Relaxed structures: Ti4GaC2O

In Ti4GaC2O, every Ga atom was replaced by Al or In. Each began in the structure of Ti4GaC2O, and the atoms and the lattice relaxed within its symmetry.

Ti4GaC2O (P-6m2), relaxed in AM05 (VASP):
{"group": "P-6m2", "cell": {"a": 3.002, "c": 11.806}, "sites": [["C", "2h", "1/3", "2/3", 0.2826], ["Ga", "1e", "2/3", "1/3", 0], ["O", "1b", 0, 0, 0.5], ["Ti", "2g", 0, 0, 0.1856], ["Ti", "2i", "2/3", "1/3", 0.3812]]}

Ti4GaC2O (P-6m2), relaxed in r2SCAN+rVV10 (our DFT code):
{"group": "P-6m2", "cell": {"a": 3.02, "c": 11.819}, "sites": [["C", "2h", "1/3", "2/3", 0.2828], ["Ga", "1e", "2/3", "1/3", 0], ["O", "1b", 0, 0, 0.5], ["Ti", "2g", 0, 0, 0.1851], ["Ti", "2i", "2/3", "1/3", 0.3808]]}

Ti4GaC2O (P-6m2), relaxed in OFR2 (VASP):
{"group": "P-6m2", "cell": {"a": 3.018, "c": 11.798}, "sites": [["C", "2h", "1/3", "2/3", 0.2824], ["Ga", "1e", "2/3", "1/3", 0], ["O", "1b", 0, 0, 0.5], ["Ti", "2g", 0, 0, 0.1845], ["Ti", "2i", "2/3", "1/3", 0.381]]}

Ti4GaC2O (P-6m2), relaxed in HISS (our DFT code):
{"group": "P-6m2", "cell": {"a": 2.999, "c": 11.777}, "sites": [["C", "2h", "1/3", "2/3", 0.2831], ["Ga", "1e", "2/3", "1/3", 0], ["O", "1b", 0, 0, 0.5], ["Ti", "2g", 0, 0, 0.1862], ["Ti", "2i", "2/3", "1/3", 0.3798]]}

Ti4AlC2O (P-6m2), relaxed in PBEsol (our DFT code):
{"group": "P-6m2", "cell": {"a": 2.998, "c": 11.957}, "sites": [["Al", "1e", "2/3", "1/3", 0], ["C", "2h", "1/3", "2/3", 0.2858], ["O", "1b", 0, 0, 0.5], ["Ti", "2g", 0, 0, 0.1896], ["Ti", "2i", "2/3", "1/3", 0.383]]}

Ti4AlC2O (P-6m2), relaxed in AM05 (VASP):
{"group": "P-6m2", "cell": {"a": 2.997, "c": 11.971}, "sites": [["Al", "1e", "2/3", "1/3", 0], ["C", "2h", "1/3", "2/3", 0.2857], ["O", "1b", 0, 0, 0.5], ["Ti", "2g", 0, 0, 0.1895], ["Ti", "2i", "2/3", "1/3", 0.3828]]}

Ti4AlC2O (P-6m2), relaxed in r2SCAN+rVV10 (our DFT code):
{"group": "P-6m2", "cell": {"a": 3.013, "c": 11.994}, "sites": [["Al", "1e", "2/3", "1/3", 0], ["C", "2h", "1/3", "2/3", 0.2861], ["O", "1b", 0, 0, 0.5], ["Ti", "2g", 0, 0, 0.1891], ["Ti", "2i", "2/3", "1/3", 0.3825]]}

Ti4AlC2O (P-6m2), relaxed in OFR2 (VASP):
{"group": "P-6m2", "cell": {"a": 3.011, "c": 11.977}, "sites": [["Al", "1e", "2/3", "1/3", 0], ["C", "2h", "1/3", "2/3", 0.2857], ["O", "1b", 0, 0, 0.5], ["Ti", "2g", 0, 0, 0.1885], ["Ti", "2i", "2/3", "1/3", 0.3827]]}

Ti4AlC2O (P-6m2), relaxed in HSE06 (our DFT code):
{"group": "P-6m2", "cell": {"a": 3.006, "c": 11.958}, "sites": [["Al", "1e", "2/3", "1/3", 0], ["C", "2h", "1/3", "2/3", 0.2858], ["O", "1b", 0, 0, 0.5], ["Ti", "2g", 0, 0, 0.1892], ["Ti", "2i", "2/3", "1/3", 0.3813]]}

Ti4AlC2O (P-6m2), relaxed in HISS (our DFT code):
{"group": "P-6m2", "cell": {"a": 2.995, "c": 11.918}, "sites": [["Al", "1e", "2/3", "1/3", 0], ["C", "2h", "1/3", "2/3", 0.286], ["O", "1b", 0, 0, 0.5], ["Ti", "2g", 0, 0, 0.1892], ["Ti", "2i", "2/3", "1/3", 0.3808]]}

Ti4InC2O (P-6m2), relaxed in PBEsol (our DFT code):
{"group": "P-6m2", "cell": {"a": 3.034, "c": 12.192}, "sites": [["C", "2h", "1/3", "2/3", 0.2905], ["In", "1e", "2/3", "1/3", 0], ["O", "1b", 0, 0, 0.5], ["Ti", "2g", 0, 0, 0.1985], ["Ti", "2i", "2/3", "1/3", 0.3854]]}

Ti4InC2O (P-6m2), relaxed in AM05 (VASP):
{"group": "P-6m2", "cell": {"a": 3.034, "c": 12.201}, "sites": [["C", "2h", "1/3", "2/3", 0.2904], ["In", "1e", "2/3", "1/3", 0], ["O", "1b", 0, 0, 0.5], ["Ti", "2g", 0, 0, 0.1983], ["Ti", "2i", "2/3", "1/3", 0.3852]]}

Ti4InC2O (P-6m2), relaxed in r2SCAN+rVV10 (our DFT code):
{"group": "P-6m2", "cell": {"a": 3.05, "c": 12.233}, "sites": [["C", "2h", "1/3", "2/3", 0.2907], ["In", "1e", "2/3", "1/3", 0], ["O", "1b", 0, 0, 0.5], ["Ti", "2g", 0, 0, 0.1982], ["Ti", "2i", "2/3", "1/3", 0.3851]]}

Ti4InC2O (P-6m2), relaxed in OFR2 (VASP):
{"group": "P-6m2", "cell": {"a": 3.049, "c": 12.213}, "sites": [["C", "2h", "1/3", "2/3", 0.2903], ["In", "1e", "2/3", "1/3", 0], ["O", "1b", 0, 0, 0.5], ["Ti", "2g", 0, 0, 0.1976], ["Ti", "2i", "2/3", "1/3", 0.3852]]}

Ti4InC2O (P-6m2), relaxed in HSE06 (our DFT code):
{"group": "P-6m2", "cell": {"a": 3.044, "c": 12.218}, "sites": [["C", "2h", "1/3", "2/3", 0.2907], ["In", "1e", "2/3", "1/3", 0], ["O", "1b", 0, 0, 0.5], ["Ti", "2g", 0, 0, 0.199], ["Ti", "2i", "2/3", "1/3", 0.3842]]}

Ti4InC2O (P-6m2), relaxed in HISS (our DFT code):
{"group": "P-6m2", "cell": {"a": 3.034, "c": 12.163}, "sites": [["C", "2h", "1/3", "2/3", 0.2906], ["In", "1e", "2/3", "1/3", 0], ["O", "1b", 0, 0, 0.5], ["Ti", "2g", 0, 0, 0.1988], ["Ti", "2i", "2/3", "1/3", 0.3832]]}

Ti4AlC2O (P-6m2), held on the lattice of Ti4GaC2O, relaxed in r2SCAN (our DFT code):
{"group": "P-6m2", "cell": {"a": 3.027, "c": 11.847}, "sites": [["Al", "1e", "2/3", "1/3", 0], ["C", "2h", "1/3", "2/3", 0.2853], ["O", "1b", 0, 0, 0.5], ["Ti", "2g", 0, 0, 0.1879], ["Ti", "2i", "2/3", "1/3", 0.3818]]}

Ti4AlC2O (P-6m2), held on the lattice of Ti4GaC2O, relaxed in PBEsol (our DFT code):
{"group": "P-6m2", "cell": {"a": 3.003, "c": 11.793}, "sites": [["Al", "1e", "2/3", "1/3", 0], ["C", "2h", "1/3", "2/3", 0.2849], ["O", "1b", 0, 0, 0.5], ["Ti", "2g", 0, 0, 0.1882], ["Ti", "2i", "2/3", "1/3", 0.3826]]}

Ti4AlC2O (P-6m2), held on the lattice of Ti4GaC2O, relaxed in AM05 (VASP):
{"group": "P-6m2", "cell": {"a": 3.002, "c": 11.806}, "sites": [["Al", "1e", "2/3", "1/3", 0], ["C", "2h", "1/3", "2/3", 0.2848], ["O", "1b", 0, 0, 0.5], ["Ti", "2g", 0, 0, 0.1881], ["Ti", "2i", "2/3", "1/3", 0.3824]]}

Ti4AlC2O (P-6m2), held on the lattice of Ti4GaC2O, relaxed in r2SCAN+rVV10 (our DFT code):
{"group": "P-6m2", "cell": {"a": 3.02, "c": 11.819}, "sites": [["Al", "1e", "2/3", "1/3", 0], ["C", "2h", "1/3", "2/3", 0.2853], ["O", "1b", 0, 0, 0.5], ["Ti", "2g", 0, 0, 0.1876], ["Ti", "2i", "2/3", "1/3", 0.3821]]}

Ti4AlC2O (P-6m2), held on the lattice of Ti4GaC2O, relaxed in OFR2 (VASP):
{"group": "P-6m2", "cell": {"a": 3.018, "c": 11.798}, "sites": [["Al", "1e", "2/3", "1/3", 0], ["C", "2h", "1/3", "2/3", 0.2849], ["O", "1b", 0, 0, 0.5], ["Ti", "2g", 0, 0, 0.1871], ["Ti", "2i", "2/3", "1/3", 0.3823]]}

Ti4AlC2O (P-6m2), held on the lattice of Ti4GaC2O, relaxed in HSE06 (our DFT code):
{"group": "P-6m2", "cell": {"a": 3.01, "c": 11.83}, "sites": [["Al", "1e", "2/3", "1/3", 0], ["C", "2h", "1/3", "2/3", 0.2852], ["O", "1b", 0, 0, 0.5], ["Ti", "2g", 0, 0, 0.1882], ["Ti", "2i", "2/3", "1/3", 0.381]]}

Ti4AlC2O (P-6m2), held on the lattice of Ti4GaC2O, relaxed in HISS (our DFT code):
{"group": "P-6m2", "cell": {"a": 2.999, "c": 11.777}, "sites": [["Al", "1e", "2/3", "1/3", 0], ["C", "2h", "1/3", "2/3", 0.2853], ["O", "1b", 0, 0, 0.5], ["Ti", "2g", 0, 0, 0.1881], ["Ti", "2i", "2/3", "1/3", 0.3806]]}
